Cubic PuSi from first principles

PuSi was modelled from PuSi (Pnma) by relaxing it anew from the CsCl type structure.

How was it computed?
PBEsol: plane-wave DFT (our DFT code), gave the structure
HSE06: hybrid DFT (our DFT code), relaxed for itself

Computing times, on virtual CPUs of a shared AMD EPYC server
Method | k-points | One run
PBEsol (our DFT code) | 10×10×10 | 13 s on 1 CPU
r2SCAN (VASP) | 10×10×10 | not given
HSE06 (our DFT code) | 8×8×8 | 48 s on 6 CPUs
HISS (our DFT code) | 8×8×8 | 53 s on 12 CPUs
One run is the wall time to compute the 2-atom cell from scratch, at fixed geometry with those k-points, plus any analysis of its bands, orbitals and charges, which differs between methods.

A machine-learned potential finds that this structure, once disturbed, distorts and gains at least 186 meV per atom. In compounds of U, Np and Pu the orbital moment opposes the spin and is usually the larger, so a spin moment doesn't compare with a measured moment. Several 5f metals to which DFT gives moments, such as δ-Pu and UAl2, really have no magnetic order. Spin-orbit coupling is strong in a 5f shell, and a method leaves it out unless its name or settings say otherwise. Spin-orbit coupling splits 5f bands by about 1 eV, so the gaps, masses and densities of states of a method without it are rough. Energies that count from Pu use its fcc form with parallel spins, and not the stable α phase. PBEsol: Without a Hubbard U, the 5f levels lie too near the Fermi level, and PBEsol's volumes for magnetic 5f compounds are typically 4 to 5% below the measured ones. HSE06: A partly filled 5f shell can settle in one of several states, which need not be the lowest, nor the same in every cell. HSE06 tends to make a metal's bands too wide and its moments too large, so a GGA is often nearer to measurement. The density of states is a broadened average over interpolated bands, and can be 20% or more from the value at the Fermi level itself. Bulk PuSi (CsCl type) was computed with parallel spins. At its relaxed geometry under PBEsol, the lower of two antiparallel starts ends about 25 meV per magnetic atom higher, and no other order was tried.

Where are the atoms?
{"space_group": "Pm-3m (No. 221)", "abc_angstrom": [3.399, 3.399, 3.399], "angles": [90, 90, 90], "sites": [["Pu", "1a", 0, 0, 0], ["Si", "1b", 0.5, 0.5, 0.5]]}

What is known of its stability?
At 0 K, PBEsol finds it unstable against strain, though LDA in the program VASP finds no imaginary vibration at the zone centre. In PBEsol another structure, of space group Pnma, lies 124 meV/atom lower.

What does the calculation predict?
Method | Formation energy (eV/atom) | Spin moment per atom (μB) | Volume per atom (Å³) | Density of states at E_F (states/eV per atom)
PBEsol | −0.481 | 2.68 | 19.64 | 2.66
HSE06 | n/a | 2.64 | 21.00 | 1.54

It has no band gap in PBEsol, and the states at the Fermi level are mainly Pu f. It has none in HSE06 or HISS either. GAM in the program VASP disagrees on the formation energy, giving −0.148 eV/atom. LDA in the program VASP disagrees on the formation energy, giving −0.341 eV/atom. The machine-learned potential SevenNet-0 has no result, as it shrinks the cell's volume by over 3%, and such a cell with this element isn't given.